Relaxed structures: Mg4PtPdGe2

Films of Mg4PtPdGe2 with (11-20) faces were cut to different thicknesses. Each has the bulk's composition, and bare surfaces. The in-plane lattice was held at the bulk's, and all atoms relaxed.

The (11-20) surface of Mg4PtPdGe2 (P-6m2), 4.4 Å film, relaxed in r2SCAN:
16
Lattice="8.5106 0 0 0 7.5936 0 0 0 15.1893" pbc="T T F"
Ge 4.255 6.914 6.331
Mg 1.583 1.11 6.376
Mg 6.928 1.11 6.376
Mg 2.689 3.951 6.368
Mg 5.821 3.951 6.368
Ge 0 5.75 6.356
Pd 0 3.374 6.835
Pt 4.255 1.681 6.874
Pt 4.255 5.478 8.315
Pd 0 7.171 8.354
Mg 2.689 0.154 8.821
Mg 5.821 0.154 8.821
Ge 0 1.953 8.833
Mg 1.583 4.907 8.813
Mg 6.928 4.907 8.813
Ge 4.255 3.117 8.858

The (11-20) surface of Mg4PtPdGe2 (P-6m2), 4.4 Å film, relaxed in PBEsol:
16
Lattice="8.4701 0 0 0 7.5838 0 0 0 15.1893" pbc="T T F"
Ge 4.235 6.886 6.325
Mg 1.575 1.1 6.374
Mg 6.895 1.1 6.374
Mg 2.676 3.948 6.365
Mg 5.795 3.948 6.365
Ge 0 5.769 6.364
Pd 0 3.387 6.83
Pt 4.235 1.669 6.872
Pt 4.235 5.461 8.317
Pd 0 7.179 8.36
Mg 2.676 0.156 8.824
Mg 5.795 0.156 8.824
Ge 0 1.977 8.825
Mg 1.575 4.892 8.816
Mg 6.895 4.892 8.816
Ge 4.235 3.094 8.865

The (11-20) surface of Mg4PtPdGe2 (P-6m2), 6.6 Å film, relaxed in r2SCAN:
24
Lattice="8.5106 0 0 0 7.5936 0 0 0 17.3786" pbc="T T F"
Mg 1.51 1.131 6.293
Mg 7.001 1.131 6.293
Mg 2.762 3.874 6.333
Mg 5.748 3.874 6.333
Ge 0 6.146 6.477
Ge 4.255 6.533 6.456
Pt 4.255 1.412 6.707
Pd 0 3.657 6.682
Mg 2.8 0.086 8.689
Mg 5.71 0.086 8.689
Ge 0 2.282 8.689
Ge 4.255 2.804 8.689
Mg 1.468 5.034 8.689
Mg 7.042 5.034 8.689
Pt 4.255 5.277 8.689
Pd 0 7.415 8.689
Pt 4.255 1.412 10.672
Pd 0 3.657 10.697
Ge 0 6.146 10.902
Ge 4.255 6.533 10.923
Mg 2.762 3.874 11.046
Mg 5.748 3.874 11.046
Mg 1.51 1.131 11.086
Mg 7.001 1.131 11.086

The (11-20) surface of Mg4PtPdGe2 (P-6m2), 6.6 Å film, relaxed in PBEsol:
24
Lattice="8.4701 0 0 0 7.5838 0 0 0 17.3786" pbc="T T F"
Mg 1.506 1.127 6.286
Mg 6.964 1.127 6.286
Mg 2.741 3.877 6.318
Mg 5.729 3.877 6.318
Ge 4.235 6.535 6.448
Ge 0 6.121 6.47
Pt 4.235 1.426 6.703
Pd 0 3.637 6.683
Mg 2.774 0.099 8.689
Mg 5.696 0.099 8.689
Ge 0 2.258 8.689
Ge 4.235 2.819 8.689
Mg 1.471 5.01 8.689
Mg 6.999 5.01 8.689
Pt 4.235 5.292 8.689
Pd 0 7.382 8.689
Pt 4.235 1.426 10.675
Pd 0 3.637 10.695
Ge 0 6.121 10.909
Ge 4.235 6.535 10.93
Mg 1.506 1.127 11.093
Mg 6.964 1.127 11.093
Mg 2.741 3.877 11.061
Mg 5.729 3.877 11.061

The (11-20) surface of Mg4PtPdGe2 (P-6m2), 8.8 Å film, relaxed in r2SCAN:
32
Lattice="8.5106 0 0 0 7.5936 0 0 0 19.5679" pbc="T T F"
Mg 1.493 1.131 6.291
Mg 7.018 1.131 6.291
Mg 2.786 3.84 6.322
Mg 5.724 3.84 6.322
Ge 0 6.237 6.5
Ge 4.255 6.455 6.479
Pd 0 3.722 6.625
Pt 4.255 1.353 6.688
Ge 0 2.388 8.637
Mg 1.445 5.051 8.641
Mg 7.066 5.051 8.641
Mg 2.81 0.057 8.668
Mg 5.701 0.057 8.668
Ge 4.255 2.694 8.693
Pt 4.255 5.19 8.754
Pd 0 7.49 8.805
Pt 4.255 1.393 10.814
Pd 0 3.694 10.762
Mg 1.445 1.254 10.927
Mg 7.066 1.254 10.927
Mg 2.81 3.854 10.9
Mg 5.701 3.854 10.9
Ge 0 6.184 10.931
Ge 4.255 6.491 10.875
Pt 4.255 5.15 12.88
Pd 0 7.519 12.943
Ge 0 2.44 13.068
Ge 4.255 2.659 13.089
Mg 2.786 0.043 13.245
Mg 5.724 0.043 13.245
Mg 1.493 4.928 13.277
Mg 7.018 4.928 13.277

The (11-20) surface of Mg4PtPdGe2 (P-6m2), 8.8 Å film, relaxed in PBEsol:
32
Lattice="8.4701 0 0 0 7.5838 0 0 0 19.5679" pbc="T T F"
Mg 1.489 1.136 6.288
Mg 6.981 1.136 6.288
Mg 2.766 3.84 6.322
Mg 5.704 3.84 6.322
Ge 0 6.216 6.498
Ge 4.235 6.457 6.47
Pd 0 3.711 6.632
Pt 4.235 1.361 6.684
Ge 0 2.375 8.644
Mg 1.447 5.033 8.645
Mg 7.024 5.033 8.645
Mg 2.786 0.06 8.662
Mg 5.685 0.06 8.662
Ge 4.235 2.694 8.698
Pt 4.235 5.191 8.744
Pd 0 7.469 8.794
Pt 4.235 1.399 10.824
Pd 0 3.677 10.773
Mg 1.447 1.241 10.923
Mg 7.024 1.241 10.923
Mg 2.786 3.852 10.906
Mg 5.685 3.852 10.906
Ge 0 6.167 10.924
Ge 4.235 6.486 10.87
Pt 4.235 5.153 12.884
Pd 0 7.503 12.935
Ge 0 2.424 13.07
Ge 4.235 2.665 13.098
Mg 2.766 0.048 13.246
Mg 5.704 0.048 13.246
Mg 1.489 4.928 13.28
Mg 6.981 4.928 13.28

The (11-20) surface of Mg4PtPdGe2 (P-6m2), 10.9 Å film, relaxed in r2SCAN:
40
Lattice="8.5106 0 0 0 7.5936 0 0 0 21.7571" pbc="T T F"
Mg 1.5 1.126 6.294
Mg 7.011 1.126 6.294
Mg 2.782 3.831 6.316
Mg 5.728 3.831 6.316
Ge 0 6.192 6.433
Ge 4.255 6.475 6.442
Pd 0 3.716 6.633
Pt 4.255 1.347 6.683
Mg 1.437 5.056 8.621
Mg 7.073 5.056 8.621
Mg 2.826 0.038 8.658
Mg 5.684 0.038 8.658
Ge 0 2.424 8.679
Ge 4.255 2.664 8.708
Pt 4.255 5.162 8.722
Pd 0 7.517 8.727
Mg 1.436 1.257 10.879
Mg 7.074 1.257 10.879
Pt 4.255 1.35 10.879
Pd 0 3.747 10.879
Mg 2.814 3.865 10.879
Mg 5.696 3.865 10.879
Ge 0 6.265 10.879
Ge 4.255 6.414 10.879
Ge 4.255 2.664 13.049
Pt 4.255 5.162 13.035
Pd 0 7.517 13.03
Mg 2.826 0.038 13.099
Mg 5.684 0.038 13.099
Ge 0 2.424 13.078
Mg 1.437 5.056 13.136
Mg 7.073 5.056 13.136
Pt 4.255 1.347 15.074
Pd 0 3.716 15.124
Ge 0 6.192 15.324
Ge 4.255 6.475 15.315
Mg 2.782 3.831 15.441
Mg 5.728 3.831 15.441
Mg 1.5 1.126 15.464
Mg 7.011 1.126 15.464

The (11-20) surface of Mg4PtPdGe2 (P-6m2), 10.9 Å film, relaxed in PBEsol:
40
Lattice="8.4701 0 0 0 7.5838 0 0 0 21.7571" pbc="T T F"
Mg 1.494 1.131 6.294
Mg 6.976 1.131 6.294
Mg 2.762 3.829 6.315
Mg 5.709 3.829 6.315
Ge 0 6.176 6.439
Ge 4.235 6.469 6.441
Pd 0 3.705 6.635
Pt 4.235 1.351 6.677
Mg 1.439 5.041 8.626
Mg 7.031 5.041 8.626
Mg 2.802 0.043 8.657
Mg 5.668 0.043 8.657
Ge 0 2.416 8.683
Ge 4.235 2.664 8.709
Pt 4.235 5.163 8.716
Pd 0 7.499 8.721
Mg 1.437 1.252 10.879
Pt 4.235 1.35 10.879
Mg 7.033 1.252 10.879
Pd 0 3.738 10.879
Mg 2.793 3.858 10.879
Mg 5.678 3.858 10.879
Ge 0 6.256 10.879
Ge 4.235 6.407 10.879
Ge 4.235 2.664 13.049
Pt 4.235 5.163 13.041
Pd 0 7.499 13.037
Mg 2.802 0.043 13.1
Mg 5.668 0.043 13.1
Ge 0 2.416 13.074
Mg 1.439 5.041 13.131
Mg 7.031 5.041 13.131
Pt 4.235 1.351 15.08
Pd 0 3.705 15.122
Ge 0 6.176 15.318
Ge 4.235 6.469 15.316
Mg 2.762 3.829 15.442
Mg 5.709 3.829 15.442
Mg 1.494 1.131 15.463
Mg 6.976 1.131 15.463
